Relaxed structures: MgLa2InN

One point defect at a time was put into MgLa2InN: Mg vacancy; In interstitial. The perfect cell has 30 atoms. Its lattice was held, and the atoms relaxed.

MgLa2InN (P4/mmm), relaxed in r2SCAN+D3(BJ)-ATM:
{"group": "P4/mmm", "cell": {"a": 5.149, "c": 4.48}, "sites": [["In", "1c", 0.5, 0.5, 0], ["La", "2e", 0, 0.5, 0.5], ["Mg", "1a", 0, 0, 0], ["N", "1b", 0, 0, 0.5]]}

A neutral Mg vacancy in MgLa2InN (P4/mmm), 30-atom cell, relaxed in r2SCAN:
{"group": "I4/mmm", "cell": {"a": 7.306, "c": 27.022}, "sites": [["In", "4c", 0, 0.5, 0], ["In", "8g", 0, 0.5, 0.1664], ["La", "8f", 0.25, 0.25, 0.25], ["La", "16m", 0.2428, 0.2428, 0.0819], ["Mg", "2b", 0, 0, 0.5], ["Mg", "4e", 0, 0, 0.1694], ["Mg", "4e", 0, 0, 0.3362], ["N", "4e", 0, 0, 0.0929], ["N", "4e", 0, 0, 0.2505], ["N", "4e", 0, 0, 0.4171]]}

A neutral Mg vacancy in MgLa2InN (P4/mmm), 30-atom cell, relaxed in PBEsol:
{"group": "I4/mmm", "cell": {"a": 7.188, "c": 26.934}, "sites": [["In", "4c", 0, 0.5, 0], ["In", "8g", 0, 0.5, 0.1662], ["La", "8f", 0.25, 0.25, 0.25], ["La", "16m", 0.2435, 0.2435, 0.0819], ["Mg", "2b", 0, 0, 0.5], ["Mg", "4e", 0, 0, 0.1691], ["Mg", "4e", 0, 0, 0.3359], ["N", "4e", 0, 0, 0.0921], ["N", "4e", 0, 0, 0.2504], ["N", "4e", 0, 0, 0.4171]]}

A neutral Mg vacancy in MgLa2InN (P4/mmm), 30-atom cell, relaxed in r2SCAN+D3(BJ)-ATM:
{"group": "I4/mmm", "cell": {"a": 7.282, "c": 26.881}, "sites": [["In", "4c", 0, 0.5, 0], ["In", "8g", 0, 0.5, 0.1663], ["La", "8f", 0.25, 0.25, 0.25], ["La", "16m", 0.2428, 0.2428, 0.0818], ["Mg", "2b", 0, 0, 0.5], ["Mg", "4e", 0, 0, 0.1694], ["Mg", "4e", 0, 0, 0.3362], ["N", "4e", 0, 0, 0.0927], ["N", "4e", 0, 0, 0.2506], ["N", "4e", 0, 0, 0.4172]]}

A neutral In interstitial in MgLa2InN (P4/mmm), 30-atom cell, relaxed in r2SCAN:
{"group": "Fmmm", "cell": {"a": 10.332, "b": 10.332, "c": 27.022}, "sites": [["In", "4b", 0, 0, 0.5], ["In", "8h", 0, 0.1244, 0], ["In", "8i", 0, 0, 0.1692], ["In", "8i", 0, 0, 0.3283], ["La", "8c", 0, 0.25, 0.25], ["La", "8d", 0.25, 0, 0.25], ["La", "16m", 0, 0.2242, 0.4073], ["La", "16n", 0.2303, 0, 0.0838], ["Mg", "8e", 0.25, 0.25, 0], ["Mg", "16j", 0.25, 0.25, 0.1694], ["N", "8f", 0.25, 0.25, 0.25], ["N", "16j", 0.25, 0.25, 0.0909]]}

A neutral In interstitial in MgLa2InN (P4/mmm), 30-atom cell, relaxed in PBEsol:
{"group": "Fmmm", "cell": {"a": 10.165, "b": 10.165, "c": 26.934}, "sites": [["In", "4b", 0, 0, 0.5], ["In", "8h", 0, 0.1257, 0], ["In", "8i", 0, 0, 0.1692], ["In", "8i", 0, 0, 0.3281], ["La", "8c", 0, 0.25, 0.25], ["La", "8d", 0.25, 0, 0.25], ["La", "16m", 0, 0.2244, 0.4071], ["La", "16n", 0.2306, 0, 0.0836], ["Mg", "8e", 0.25, 0.25, 0], ["Mg", "16j", 0.25, 0.25, 0.1694], ["N", "8f", 0.25, 0.25, 0.25], ["N", "16j", 0.25, 0.25, 0.0903]]}

A neutral In interstitial in MgLa2InN (P4/mmm), 30-atom cell, relaxed in r2SCAN+D3(BJ)-ATM:
{"group": "Fmmm", "cell": {"a": 10.298, "b": 10.298, "c": 26.881}, "sites": [["In", "4b", 0, 0, 0.5], ["In", "8h", 0, 0.1244, 0], ["In", "8i", 0, 0, 0.1691], ["In", "8i", 0, 0, 0.3283], ["La", "8c", 0, 0.25, 0.25], ["La", "8d", 0.25, 0, 0.25], ["La", "16m", 0, 0.224, 0.4073], ["La", "16n", 0.2304, 0, 0.0836], ["Mg", "8e", 0.25, 0.25, 0], ["Mg", "16j", 0.25, 0.25, 0.1694], ["N", "8f", 0.25, 0.25, 0.25], ["N", "16j", 0.25, 0.25, 0.0906]]}
